Relaxed structures from a DFT study of interstitial N in TiO2 (I41/amd)

They can include metastable forms and reference structures, such as a clean host or a free molecule. Learned potentials proposed many of the starting structures, and made any amorphous part.

A periodic cell (NO96Ti48, charge +4, atomic moments summing to 0.8 μB), relaxed in r2SCAN:
145
Lattice="0 -7.5551 9.58 0 7.5551 9.58 -11.3326 -7.5551 0" pbc="T T T"
O -3.742 -2.83 0.794
O -10.618 -6.607 0.941
Ti -7.338 -4.545 1.179
N -9.444 -6.141 1.341
O -5.614 -4.828 1.579
O -1.842 -0.815 1.589
O -7.612 -4.713 3.104
O -11.321 -8.498 3.206
O -3.782 -4.694 3.183
O -3.759 -0.97 3.167
Ti -9.442 -8.548 3.647
Ti -5.644 -4.73 3.628
Ti -5.648 -0.949 3.57
Ti -1.885 -0.94 3.595
Ti -9.444 -4.709 3.762
O -9.444 -6.632 4.024
O -5.682 -6.606 3.999
O -5.699 -2.839 3.977
O -1.867 -2.833 3.991
O -1.873 0.946 3.998
O -9.444 -8.534 5.629
O -9.443 -4.712 5.612
O -5.689 -4.718 5.568
O -1.886 -4.728 5.573
O -5.641 -0.949 5.56
O -1.884 -0.949 5.578
O -1.866 2.834 5.567
Ti -5.587 0.937 5.947
Ti -9.444 -10.435 6.014
Ti -9.444 -6.672 6
Ti -5.684 -6.622 5.98
Ti -9.442 -2.77 6.014
Ti -5.653 -2.819 5.971
Ti -1.91 -2.838 5.975
Ti -1.873 0.93 5.978
O -11.325 -6.612 6.384
O -7.564 -6.612 6.386
O -3.805 -6.599 6.377
O -0.001 -2.85 6.411
O -11.331 -2.813 6.403
O -7.557 -2.81 6.404
O -3.78 -2.846 6.385
O -3.752 0.955 6.376
O -1.908 -6.625 7.947
O -5.648 0.929 7.947
O -9.444 -10.511 8.012
O -9.445 -6.626 7.971
O -5.68 -6.611 7.969
O -5.671 -2.804 7.964
O -1.893 -2.848 7.976
O -9.444 -2.73 7.997
O -1.877 0.94 7.967
O -1.885 4.75 7.962
Ti -7.541 0.931 8.207
Ti -7.543 -10.366 8.339
Ti -0.015 -2.813 8.339
Ti -0.001 0.949 8.348
Ti -7.556 -6.607 8.351
Ti -3.795 -6.611 8.383
Ti -7.536 -2.835 8.355
Ti -3.781 -2.827 8.385
Ti -3.763 0.944 8.382
Ti -0.02 4.719 8.351
O -11.316 -8.521 8.774
O -7.57 -8.517 8.777
O -3.778 -8.498 8.78
O -11.306 -4.707 8.768
O -7.586 -4.705 8.769
O -3.795 -4.718 8.784
O -3.776 -0.944 8.782
O -3.759 2.837 8.783
O -0.1 -4.813 8.86
O -7.528 -0.857 8.895
O -0.03 6.696 8.892
O -11.318 -6.61 10.346
O -7.571 -6.609 10.349
O -7.538 -10.36 10.394
O -3.82 -6.611 10.354
O -7.455 -2.875 10.373
O -3.812 -2.831 10.375
O -0.033 -2.806 10.393
O -3.741 0.945 10.354
O -0.094 4.678 10.372
O -8.258 0.954 10.528
Ti -3.756 -8.488 10.766
Ti -7.542 -8.443 10.793
Ti -11.32 -4.768 10.78
Ti -7.575 -4.768 10.78
Ti -3.863 -4.725 10.756
Ti -0.217 -4.546 10.757
Ti -11.31 -1.132 10.826
Ti -7.57 -1.13 10.827
Ti -3.798 -0.934 10.765
Ti -0.014 -0.887 10.789
Ti -3.691 2.83 10.755
O -9.445 -12.354 10.914
O -9.446 -8.518 11.167
O -5.658 -8.496 11.166
O -5.686 -4.759 11.187
O -1.939 -4.842 11.159
O -9.444 -4.678 11.17
O -1.899 -0.935 11.167
O -5.711 -0.81 11.172
O -1.868 2.795 11.185
O -9.441 -1.244 11.253
O -11.274 -12.269 12.683
O -3.796 -0.973 12.748
O -0.005 -0.926 12.749
O -7.551 -8.477 12.751
O -11.327 -4.741 12.753
O -7.562 -4.736 12.755
O -3.771 -4.691 12.763
O -7.565 -0.945 12.792
Ti -9.445 -8.502 13.14
Ti -9.444 -4.72 13.164
Ti -5.67 -4.716 13.183
Ti -1.909 -4.734 13.207
Ti -1.907 -0.952 13.152
Ti -5.668 -0.936 13.178
Ti -1.886 2.834 13.186
O -9.444 -6.615 13.547
O -9.442 -10.379 13.582
O -5.634 -6.613 13.562
O -9.448 -2.861 13.624
O -5.686 -2.831 13.573
O -1.854 -2.842 13.556
O -1.922 0.938 13.562
O -9.447 -8.493 15.145
O -1.915 -0.952 15.141
O -9.444 -4.745 15.158
O -5.673 -4.725 15.154
O -5.671 -0.947 15.159
Ti -9.443 -6.612 15.505
Ti -1.97 0.934 15.527
Ti -5.644 -2.838 15.556
Ti -1.901 -2.824 15.551
O -7.538 -6.642 15.924
O -0.018 0.916 15.921
O -7.556 -2.848 15.992
O -3.776 -2.847 15.964
O -9.444 -6.574 17.488
O -5.662 -2.844 17.557
Ti -0.015 0.929 17.783
Ti -3.777 -2.826 17.965
O -7.452 -4.808 18.439

A periodic cell (NO96Ti48, charge +5), relaxed in r2SCAN:
145
Lattice="0 -7.5551 9.58 0 7.5551 9.58 -11.3326 -7.5551 0" pbc="T T T"
O -3.724 -2.645 0.865
Ti -7.537 -4.702 1.191
O -2.195 -1.121 1.257
O -5.641 -4.657 1.621
O -0.144 -0.972 3.016
O -3.784 -4.884 3.208
O -7.554 -4.739 3.192
O -3.777 -0.718 3.323
Ti -9.474 -8.513 3.605
Ti -5.692 -4.805 3.605
Ti -9.444 -4.75 3.595
Ti -5.891 -1.159 3.729
Ti -1.921 -0.987 3.758
O -9.506 -6.64 3.983
O -5.716 -6.643 4.048
O -5.564 -2.922 4.015
O -1.981 -2.866 4.003
O -1.814 0.929 3.993
O -9.443 -8.514 5.554
O -9.409 -4.762 5.579
O -5.663 -4.77 5.628
O -1.901 -4.749 5.597
O -5.777 -0.983 5.602
O -1.84 -0.967 5.6
O -1.855 2.809 5.559
Ti -9.476 -10.408 5.974
Ti -9.431 -6.626 5.998
Ti -9.432 -2.87 5.978
Ti -1.866 -2.912 6.013
Ti -5.71 0.925 6.007
Ti -1.839 0.975 5.993
Ti -5.66 -6.655 6.056
Ti -5.688 -2.928 6.059
O -7.534 -6.655 6.433
O -11.317 -6.637 6.402
O -3.772 -6.631 6.443
O -11.331 -2.865 6.378
O -7.564 -2.88 6.395
O -0.005 -2.853 6.395
O -3.779 -2.781 6.386
O -3.783 0.909 6.361
O -5.673 0.958 7.941
O -1.911 4.675 7.948
O -9.445 -10.357 7.975
O -9.444 -6.598 7.981
O -1.893 -6.595 7.99
O -9.447 -2.849 7.99
O -5.671 -2.808 7.975
O -1.89 -2.827 7.983
O -1.895 1.027 7.959
O -5.617 -6.71 8.058
Ti -3.776 -2.699 8.296
Ti -3.775 0.933 8.29
Ti -11.324 -10.362 8.403
Ti -7.59 -10.365 8.403
Ti -11.32 -6.591 8.393
Ti -7.564 -6.609 8.401
Ti -0.006 -6.587 8.38
Ti -3.744 -6.425 8.392
Ti -11.329 -2.833 8.373
Ti -7.582 -2.827 8.397
Ti -7.588 0.969 8.386
O -3.774 -4.636 8.739
O -11.314 -0.935 8.743
O -11.323 -12.261 8.79
O -7.583 -8.49 8.827
O -11.314 -4.711 8.797
O -7.507 -4.721 8.791
O -7.563 -0.934 8.791
O -3.748 -0.889 8.774
O -0.031 -0.921 8.794
O -3.842 2.833 8.853
O -3.416 -8.661 9
N -3.081 -9.161 10.133
O -3.943 -2.759 10.349
O -0.073 4.75 10.349
O -11.286 -10.365 10.363
O -7.516 -10.359 10.389
O -7.687 -6.593 10.375
O -0.1 -6.609 10.375
O -3.648 -6.5 10.356
O -7.474 -2.835 10.377
O -3.761 0.927 10.385
O -7.535 0.965 10.366
O -0.052 0.963 10.385
Ti -3.694 -4.531 10.721
Ti -11.156 -0.926 10.707
Ti -7.492 -0.93 10.748
Ti -11.288 -12.253 10.754
Ti -7.64 -8.472 10.786
Ti -7.577 -4.726 10.76
Ti -3.768 -0.931 10.834
Ti -0.022 -0.922 10.769
Ti -0.004 2.853 10.767
Ti -3.763 2.654 10.867
O -9.417 -0.933 11.138
O -9.434 -12.273 11.173
O -9.479 -8.456 11.213
O -5.646 -4.999 11.225
O -9.46 -4.675 11.182
O -1.895 -4.532 11.167
O -1.914 -0.994 11.187
O -5.677 -0.869 11.209
O -1.917 2.903 11.186
O -5.761 -8.157 11.335
Ti -4.533 -6.907 11.925
O -3.792 -5.054 12.672
O -0.008 -4.754 12.741
O -7.643 -8.704 12.823
O -7.577 -4.648 12.769
O -7.596 -0.993 12.774
O -0.049 -0.983 12.778
O -3.802 -0.915 12.771
O -0.026 2.803 12.766
Ti -9.548 -8.527 13.22
Ti -1.839 -4.753 13.161
Ti -9.496 -4.737 13.177
Ti -5.782 -4.655 13.215
Ti -1.923 -0.975 13.186
Ti -5.715 -0.926 13.178
Ti -1.89 2.794 13.189
O -5.717 -6.647 13.513
O -9.53 -10.431 13.601
O -9.44 -6.627 13.574
O -1.979 -2.871 13.567
O -9.546 -2.835 13.57
O -5.602 -2.836 13.551
O -1.873 0.911 13.6
O -5.731 -4.753 15.139
O -9.459 -8.52 15.177
O -9.454 -4.73 15.151
O -5.648 -0.977 15.168
O -1.934 -0.985 15.178
Ti -1.828 -2.855 15.54
Ti -9.454 -6.622 15.562
Ti -5.75 -2.823 15.556
Ti -1.877 0.9 15.571
O -3.798 -3.014 15.899
O -7.576 -6.62 15.971
O -7.571 -2.859 15.968
O -0.011 0.92 15.975
O -5.657 -2.711 17.538
O -9.449 -6.572 17.564
Ti -3.817 -3.051 17.721
O -7.524 -4.692 18.372

A periodic cell (NO48Ti24, charge +5), relaxed in r2SCAN:
73
Lattice="0 0 9.58 -7.5551 7.5551 0 -9.4438 -1.8888 4.79" pbc="T T T"
O -6.843 4.739 1.043
Ti -3.569 2.649 1.222
Ti -7.589 6.789 1.246
O -5.644 2.936 1.496
N -5.665 4.37 1.648
O -9.426 6.452 1.61
O -5.65 4.663 2.949
O -3.773 2.694 3.165
O -7.525 2.757 3.155
O -11.331 6.592 3.182
O -7.561 6.636 3.214
Ti -5.633 -1.064 3.572
Ti -5.641 2.606 3.639
Ti -9.407 2.856 3.64
Ti -9.455 6.591 3.616
O -9.369 0.922 3.988
O -5.716 0.855 3.996
O -1.856 0.926 4.017
O -9.411 4.718 4.03
O -13.154 4.634 4.136
O -5.667 2.98 5.433
O -9.589 -0.891 5.602
O -5.511 -0.884 5.63
O -9.375 2.839 5.577
O -9.563 6.594 5.614
O -13.906 2.858 5.828
Ti -1.863 0.915 5.994
Ti -9.375 1.003 5.982
Ti -9.546 4.733 6
Ti -5.606 0.958 6.054
Ti -13.242 4.899 6.068
Ti -5.688 4.745 6.176
O -7.511 0.98 6.422
O -11.283 1.109 6.398
O -3.765 1.08 6.423
O -11.387 4.535 6.399
O -7.587 4.749 6.438
O -15.122 5.13 6.394
O -9.421 0.944 7.977
O -1.88 0.922 7.987
O -5.65 1.043 7.993
O -9.497 4.722 8
O -5.676 4.722 7.998
O -13.247 4.763 8.002
Ti -7.639 4.746 8.307
Ti -15.143 4.941 8.306
Ti -11.301 0.92 8.431
Ti -3.744 0.912 8.396
Ti -7.56 1.009 8.373
Ti -11.381 4.672 8.405
O -7.541 -0.871 8.833
O -11.395 2.802 8.815
O -11.353 6.614 8.79
O -7.638 2.897 8.902
O -3.683 2.893 8.903
O -7.621 6.525 8.92
O -15.104 4.567 10.221
O -11.245 0.93 10.391
O -3.743 0.896 10.423
O -11.388 4.683 10.37
O -7.53 0.888 10.461
Ti -7.544 -1.051 10.834
Ti -7.71 2.64 10.809
Ti -11.328 2.791 10.77
Ti -11.302 6.507 10.779
O -9.425 -1.042 11.203
O -5.669 -1.047 11.21
O -13.21 2.795 11.243
O -9.454 2.97 11.176
O -7.551 -1.109 12.789
O -11.297 2.801 12.799
Ti -13.149 2.801 13.114
Ti -9.457 -0.932 13.178

A periodic cell (NO96Ti48, charge +5), relaxed in r2SCAN:
145
Lattice="0 -7.5551 9.58 0 7.5551 9.58 -11.3326 -7.5551 0" pbc="T T T"
O -3.773 -2.819 0.79
Ti -11.329 -8.49 1.19
Ti -7.556 -4.667 1.212
O -5.671 -4.747 1.596
O -1.892 -0.916 1.603
O -11.321 -8.487 3.176
O -7.552 -4.697 3.18
O -3.789 -4.706 3.182
O -3.781 -0.976 3.191
Ti -9.453 -8.51 3.596
Ti -9.455 -4.727 3.61
Ti -5.67 -4.694 3.567
Ti -5.671 -1.013 3.555
Ti -1.873 -0.943 3.59
O -9.436 -6.612 3.995
O -5.676 -6.559 4.03
O -5.667 -2.848 4.013
O -1.854 -2.833 4
O -1.894 0.937 3.994
O -9.457 -8.504 5.577
O -9.417 -4.726 5.584
O -5.669 -4.745 5.607
O -1.928 -4.727 5.585
O -5.673 -0.96 5.614
O -1.908 -0.942 5.583
O -1.889 2.83 5.573
Ti -9.449 -10.38 5.975
Ti -9.472 -6.615 5.973
Ti -5.671 -6.595 6.016
Ti -5.668 -2.873 5.981
Ti -9.528 -2.833 5.952
Ti -1.819 -2.831 5.954
Ti -1.878 0.93 5.976
Ti -5.673 0.833 6.055
O -11.327 -10.398 6.382
O -7.546 -6.684 6.404
O -3.799 -6.69 6.403
O -7.568 -2.825 6.367
O -3.775 -2.825 6.374
O -0.005 0.947 6.388
O -3.797 1.001 6.397
O -0.02 4.709 6.382
O -5.672 -2.862 7.929
O -9.464 -10.367 7.986
O -9.445 -6.558 7.976
O -1.9 -6.561 7.977
O -5.671 -6.505 7.987
O -9.462 -2.811 7.964
O -1.884 -2.806 7.969
O -5.673 0.849 7.995
O -1.9 0.928 7.967
O -1.883 4.74 7.987
Ti -7.571 -2.813 8.225
Ti -3.776 -2.812 8.236
Ti -7.579 -6.61 8.347
Ti -7.648 -10.364 8.392
Ti -3.766 -6.619 8.352
Ti -0.013 -6.595 8.39
Ti -11.32 -2.813 8.403
Ti -0.029 -2.811 8.404
Ti -7.594 0.984 8.359
Ti -3.75 0.972 8.361
Ti -0.002 0.96 8.39
O -11.318 -12.265 8.79
O -11.331 -8.478 8.787
O -7.579 -8.458 8.795
O -3.766 -8.46 8.798
O -3.823 2.842 8.774
O -0.027 2.844 8.79
O -0.014 6.631 8.786
O -7.642 -4.622 8.867
O -3.699 -4.623 8.868
O -7.592 -1.021 8.886
O -3.754 -1.015 8.887
O -11.309 -14.152 10.379
O -11.295 -10.37 10.361
O -7.573 -10.372 10.368
O -7.522 -6.611 10.399
O -3.817 -6.611 10.401
O -7.69 1.009 10.358
O -3.648 1.009 10.36
O -0.038 0.958 10.379
O -0.043 4.739 10.361
O -6.854 -2.8 10.629
O -4.478 -2.8 10.625
Ti -11.258 -12.262 10.76
Ti -7.581 -8.528 10.804
Ti -3.764 -8.53 10.805
Ti -7.751 -4.865 10.772
Ti -3.589 -4.863 10.771
Ti -0.016 -0.934 10.772
Ti -7.572 -0.752 10.802
Ti -3.769 -0.751 10.811
Ti -0.082 2.849 10.761
Ti -3.785 2.888 10.791
O -5.669 -4.594 11.072
O -9.432 -12.226 11.195
O -9.451 -8.465 11.184
O -5.671 -8.512 11.193
O -9.487 -4.598 11.155
O -1.854 -4.596 11.155
N -5.672 -3.18 11.229
O -9.417 -1.056 11.165
O -1.926 -1.062 11.167
O -5.671 -0.535 11.176
O -1.909 2.889 11.196
O -5.667 -2.888 12.541
O -7.541 -4.815 12.72
O -3.798 -4.819 12.72
O -7.563 -8.533 12.769
O -0.009 -4.749 12.765
O -7.553 -0.911 12.768
O -3.79 -0.906 12.772
O -0.023 -0.932 12.757
O 0 2.806 12.765
Ti -5.676 -0.751 13.094
Ti -9.469 -8.493 13.171
Ti -9.471 -4.722 13.214
Ti -1.87 -4.727 13.214
Ti -1.892 -0.961 13.18
Ti -1.887 2.823 13.192
Ti -5.669 -4.916 13.26
O -9.492 -10.386 13.578
O -5.671 -6.681 13.595
O -9.447 -6.615 13.575
O -9.406 -2.838 13.58
O -1.94 -2.842 13.582
O -1.904 0.94 13.577
O -5.671 -4.549 15.029
O -5.673 -1.095 15.001
O -9.437 -8.496 15.164
O -9.455 -4.722 15.152
O -1.887 -0.953 15.16
Ti -9.469 -6.624 15.558
Ti -1.899 -2.829 15.557
Ti -1.874 0.938 15.553
Ti -5.674 -2.777 15.806
O -7.547 -6.549 15.975
O -7.573 -2.845 16.006
O -3.775 -2.846 16.007
O -0.009 0.947 15.969
O -9.445 -6.628 17.547
O -5.672 -2.742 17.63
Ti -3.7 -2.822 17.974
O -7.523 -4.712 18.353

A periodic cell (NO48Ti24, charge +5), relaxed in r2SCAN:
73
Lattice="0 0 9.58 -7.5551 7.5551 0 -9.4438 -1.8888 4.79" pbc="T T T"
Ti -7.449 6.569 1.115
Ti -3.78 2.875 1.183
O -9.45 6.643 1.477
O -5.673 2.861 1.578
O -11.334 6.623 3.116
O -7.561 6.636 3.113
O -7.575 2.807 3.178
O -3.771 2.883 3.181
Ti -9.449 6.64 3.294
Ti -9.425 2.693 3.513
Ti -5.582 -0.919 3.616
Ti -5.674 2.856 3.557
O -9.609 0.895 3.92
O -5.618 0.975 4.004
O -13.274 4.749 3.99
O -5.722 4.737 4.002
O -1.919 0.834 4.118
O -9.415 4.883 4.106
O -9.487 -0.977 5.52
O -9.412 2.734 5.524
O -13.204 2.855 5.541
O -5.534 -0.923 5.592
O -5.679 2.856 5.56
Ti -5.716 0.991 5.934
Ti -1.914 1.223 5.877
Ti -9.428 4.482 5.857
Ti -13.23 4.739 5.918
Ti -5.624 4.723 5.938
Ti -9.473 0.82 5.965
O -7.573 0.884 6.343
O -9.452 6.624 6.349
O -11.343 0.99 6.38
O -15.075 4.795 6.374
O -3.711 1.025 6.516
O -11.242 4.701 6.491
O -7.646 4.695 6.525
N -9.456 6.639 7.603
O -9.492 0.807 7.937
O -5.782 1.208 7.966
O -5.566 4.504 7.966
O -13.31 4.594 7.968
O -1.896 0.213 8.184
O -9.461 5.553 8.229
Ti -11.363 1.11 8.305
Ti -7.673 0.978 8.365
Ti -4.066 1.039 8.401
Ti -15.201 4.74 8.396
Ti -7.285 4.664 8.404
Ti -11.605 4.778 8.375
O -11.182 2.918 8.717
O -7.184 6.588 8.749
O -7.499 -0.928 8.778
O -3.555 2.84 8.764
O -7.79 2.866 8.763
O -11.716 6.675 8.754
O -7.589 0.963 10.328
O -11.37 1.081 10.327
O -11.299 4.793 10.312
O -3.826 0.986 10.365
O -15.254 4.74 10.379
O -7.528 4.721 10.364
Ti -7.543 -0.921 10.706
Ti -11.449 6.691 10.696
Ti -7.56 2.827 10.76
Ti -11.311 2.996 10.763
O -13.217 2.939 11.137
O -5.707 -0.978 11.167
O -9.444 2.841 11.171
O -9.532 -0.887 11.273
O -11.299 2.992 12.729
O -7.473 -0.779 12.761
Ti -9.181 -0.969 13.157
Ti -13.116 2.84 13.162

A periodic cell (NO96Ti48, charge +2, atomic moments summing to 0.8 μB), relaxed in r2SCAN:
145
Lattice="0 -7.5551 9.58 0 7.5551 9.58 -11.3326 -7.5551 0" pbc="T T T"
O -3.765 -2.928 0.695
Ti -7.591 -4.717 1.199
O -5.686 -4.785 1.599
O -1.89 -0.997 1.608
O -7.573 -4.693 3.204
O -3.786 -4.703 3.179
O -3.774 -0.964 3.174
O -0.001 -0.929 3.186
Ti -9.453 -8.5 3.587
Ti -9.473 -4.711 3.609
Ti -5.729 -4.714 3.605
Ti -5.671 -0.968 3.587
Ti -1.878 -0.964 3.594
O -9.437 -6.607 3.995
O -5.659 -6.591 3.992
O -5.66 -2.828 3.999
O -1.877 -2.841 3.996
O -1.907 0.934 4.007
O -9.433 -8.503 5.57
O -9.46 -4.717 5.588
O -5.679 -4.716 5.577
O -1.892 -4.73 5.571
O -1.903 -0.954 5.587
O -5.682 -0.934 5.586
O -1.923 2.819 5.578
Ti -9.455 -10.385 5.981
Ti -9.438 -6.61 5.963
Ti -5.674 -6.593 5.977
Ti -9.45 -2.824 5.996
Ti -5.678 -2.81 5.995
Ti -1.888 -2.844 5.988
Ti -1.872 0.939 5.953
O -7.553 -6.602 6.39
O -3.783 -6.617 6.39
O -3.783 -2.853 6.398
O -7.56 -2.845 6.398
O -0.006 -2.846 6.385
O -0.003 0.926 6.383
O -0.013 4.73 6.398
O -3.806 0.882 6.475
O -9.455 -10.356 7.962
O -9.428 -6.624 7.963
O -5.664 -6.637 7.976
O -1.9 -6.595 7.959
O -5.666 -2.86 7.977
O -1.892 -2.869 7.973
O -9.45 -2.801 7.983
O -1.826 0.995 7.993
N -5.379 2.419 8.004
O -1.924 4.595 7.976
O -5.601 1.085 8.311
Ti -7.575 -10.385 8.379
Ti -11.247 -6.624 8.398
Ti -7.539 -6.624 8.383
Ti -3.792 -6.605 8.363
Ti -0.067 -6.629 8.388
Ti -3.781 -2.923 8.363
Ti -7.56 -2.849 8.382
Ti -0.002 -2.847 8.38
Ti -3.555 0.72 8.434
Ti -7.722 0.915 8.438
Ti -0.012 4.701 8.379
O -4.161 2.747 8.549
O -11.315 -12.295 8.784
O -7.608 -8.5 8.794
O -3.721 -8.49 8.776
O -3.781 -4.755 8.795
O -11.287 -4.736 8.792
O -7.574 -4.73 8.778
O -3.767 -1.025 8.787
O -0.012 -0.956 8.788
O -7.488 -0.939 8.78
O -0.074 6.588 8.782
O -3.642 0.954 10.342
O -7.521 -10.393 10.37
O -3.773 -6.652 10.375
O -11.317 -6.627 10.369
O -7.536 -6.619 10.367
O -0.001 -6.631 10.362
O -11.328 -2.851 10.368
O -3.775 -2.857 10.384
O -7.547 -2.837 10.365
O -0.002 -2.85 10.364
O -7.632 0.936 10.4
Ti -11.319 -8.523 10.773
Ti -7.55 -8.508 10.771
Ti -3.767 -8.528 10.798
Ti -3.774 -4.762 10.8
Ti -11.322 -4.735 10.77
Ti -7.56 -4.734 10.76
Ti 0 -4.74 10.765
Ti -11.329 -0.971 10.768
Ti -7.555 -0.958 10.781
Ti -3.765 -1.01 10.842
Ti -3.794 2.805 10.905
O -5.665 -4.736 11.144
O -9.46 -12.264 11.203
O -9.435 -8.526 11.189
O -5.651 -8.543 11.175
O -9.439 -4.734 11.187
O -1.883 -4.749 11.18
O -9.449 -0.982 11.175
O -1.872 -0.984 11.193
O -5.655 -0.897 11.166
O -1.875 2.835 11.184
O -3.776 -4.724 12.749
O -11.32 -8.478 12.774
O -7.543 -8.488 12.763
O -11.32 -4.741 12.776
O -7.549 -4.723 12.751
O -0.011 -4.738 12.774
O -7.558 -0.932 12.752
O -3.771 -0.947 12.764
Ti -5.672 -4.66 13.126
Ti -9.431 -8.503 13.173
Ti -9.423 -4.714 13.171
Ti -1.884 -4.72 13.165
Ti -5.681 -0.913 13.155
Ti -1.857 -0.95 13.177
Ti -1.837 2.833 13.173
O -5.673 -2.796 13.523
O -9.464 -10.379 13.588
O -9.418 -6.61 13.593
O -5.644 -6.609 13.584
O -9.447 -2.836 13.572
O -1.882 -2.844 13.576
O -1.901 0.94 13.569
O -5.654 -4.679 15.052
O -5.695 -0.931 15.132
O -9.399 -8.491 15.169
O -9.424 -4.728 15.165
O -1.886 -0.955 15.162
Ti -9.441 -6.606 15.549
Ti -5.641 -6.565 15.467
Ti -5.697 -2.797 15.54
Ti -1.887 0.935 15.544
Ti -1.896 -2.852 15.562
O -3.797 -2.809 15.945
O -11.324 -6.611 15.959
O -7.561 -2.874 15.968
O -7.476 -6.568 16.073
O -5.686 -2.669 17.536
O -9.488 -6.686 17.563
Ti -3.797 -2.71 17.908
O -7.693 -4.721 18.395

A periodic cell (NO48Ti24, charge +4, atomic moments summing to 0.8 μB), relaxed in r2SCAN:
73
Lattice="0 0 9.58 -7.5551 7.5551 0 -9.4438 -1.8888 4.79" pbc="T T T"
Ti -3.783 2.84 1.185
Ti -7.551 6.611 1.292
O -5.664 2.848 1.593
O -9.454 6.607 1.597
O -3.772 2.732 3.178
O -7.538 2.898 3.153
O -7.536 6.577 3.161
O -11.279 6.734 3.195
Ti -5.481 -1.01 3.607
Ti -5.637 2.706 3.559
Ti -9.37 2.919 3.576
Ti -9.411 6.656 3.615
O -5.614 4.686 3.937
O -5.827 0.869 3.951
O -9.263 1.008 3.988
O -1.793 0.956 4.014
O -12.863 4.703 4.035
O -9.471 4.756 4.012
O -9.499 -0.983 5.515
O -5.622 2.779 5.529
O -5.657 -0.972 5.574
O -13.184 2.832 5.602
O -9.426 2.852 5.57
O -9.32 6.62 5.599
Ti -5.632 4.677 5.798
Ti -5.664 0.891 5.956
Ti -9.44 0.985 6.009
Ti -1.893 0.968 5.966
Ti -13.155 4.706 5.985
Ti -9.438 4.739 5.974
O -15.09 4.717 6.348
O -11.326 0.944 6.373
O -7.557 0.916 6.383
O -3.752 0.904 6.36
O -11.276 4.762 6.429
O -7.439 4.635 6.471
O -5.672 0.861 7.933
O -9.435 1.004 7.965
O -1.933 1.071 7.999
O -13.206 4.737 7.971
O -9.457 4.666 8.013
Ti -7.562 0.917 8.326
Ti -15.056 4.68 8.325
O -5.677 5.435 8.265
Ti -11.342 0.963 8.363
Ti -3.863 0.981 8.372
Ti -7.711 4.517 8.374
Ti -11.373 4.742 8.422
O -7.507 6.626 8.513
O -7.57 -0.954 8.754
O -11.372 2.834 8.8
O -7.383 2.789 8.755
O -3.941 2.87 8.767
O -11.285 6.62 8.795
O -3.813 0.955 10.337
O -15.106 4.698 10.292
O -7.586 4.767 10.285
O -11.333 0.949 10.363
O -7.561 0.953 10.354
O -11.412 4.73 10.399
Ti -7.547 -0.941 10.627
Ti -11.314 2.824 10.75
Ti -11.31 6.638 10.739
Ti -7.528 2.822 10.791
O -9.443 2.897 11.155
O -9.349 -0.871 11.283
O -5.74 -0.933 11.275
O -13.296 2.808 11.293
O -11.268 2.684 12.769
N -15.674 4.724 12.858
O -15.115 5.92 13.029
Ti -9.628 -0.71 13.181
Ti -13.017 2.833 13.201

A periodic cell (NO48Ti24, charge +5), relaxed in HSE06:
73
Lattice="0 0 9.58 -7.5551 7.5551 0 -9.4438 -1.8888 4.79" pbc="T T T"
Ti -3.891 2.73 1.169
Ti -7.506 6.365 1.218
O -5.711 2.878 1.635
O -9.38 6.763 1.551
O -11.279 6.587 3.097
O -7.58 2.728 3.205
O -3.812 2.806 3.179
O -7.539 6.616 3.158
Ti -5.624 -0.967 3.365
Ti -9.405 6.66 3.545
Ti -9.488 2.924 3.567
Ti -5.696 2.891 3.575
O -1.838 0.977 3.978
O -9.41 4.729 3.958
O -5.715 4.692 4.033
O -9.538 0.809 4.139
O -5.588 0.808 4.106
O -13.206 4.849 4.152
O -9.412 6.64 5.513
O -13.104 2.745 5.57
O -9.586 2.924 5.579
O -5.625 2.889 5.601
O -8.675 -0.914 5.905
O -6.466 -0.903 5.894
N -7.574 -0.372 5.918
Ti -1.862 0.978 5.914
O -7.579 0.882 5.975
Ti -9.744 1.206 5.976
Ti -5.427 1.173 5.952
Ti -13.222 4.449 6.014
Ti -5.696 4.799 6.041
Ti -9.494 4.853 5.99
O -11.429 0.823 6.394
O -3.729 0.836 6.354
O -15.098 4.384 6.441
O -7.572 4.714 6.418
O -11.373 4.862 6.386
O -9.356 1.014 7.836
O -5.776 0.979 7.826
O -1.925 0.955 7.925
O -9.459 4.785 7.934
O -13.231 4.688 7.977
O -5.688 4.821 7.989
Ti -7.592 4.712 8.339
Ti -3.771 0.912 8.372
Ti -11.415 0.975 8.405
Ti -15.103 4.68 8.371
Ti -11.355 4.74 8.36
Ti -7.573 0.99 8.537
O -7.544 -0.947 8.762
O -11.322 2.838 8.777
O -3.862 2.835 8.759
O -7.545 2.874 8.806
O -11.352 6.621 8.765
O -7.558 6.744 8.928
O -3.858 0.929 10.307
O -11.4 0.957 10.337
O -11.268 4.727 10.342
O -7.564 0.947 10.362
O -15.142 4.72 10.354
O -7.697 4.658 10.38
Ti -7.515 -1.001 10.718
Ti -11.2 6.574 10.731
Ti -7.616 2.802 10.832
Ti -11.358 2.86 10.758
O -5.645 -0.983 11.116
O -9.446 -0.923 11.134
O -9.472 2.788 11.219
O -13.232 2.888 11.213
O -7.546 -0.921 12.683
O -11.356 2.845 12.755
Ti -9.466 -0.936 12.975
Ti -13.22 2.799 13.135
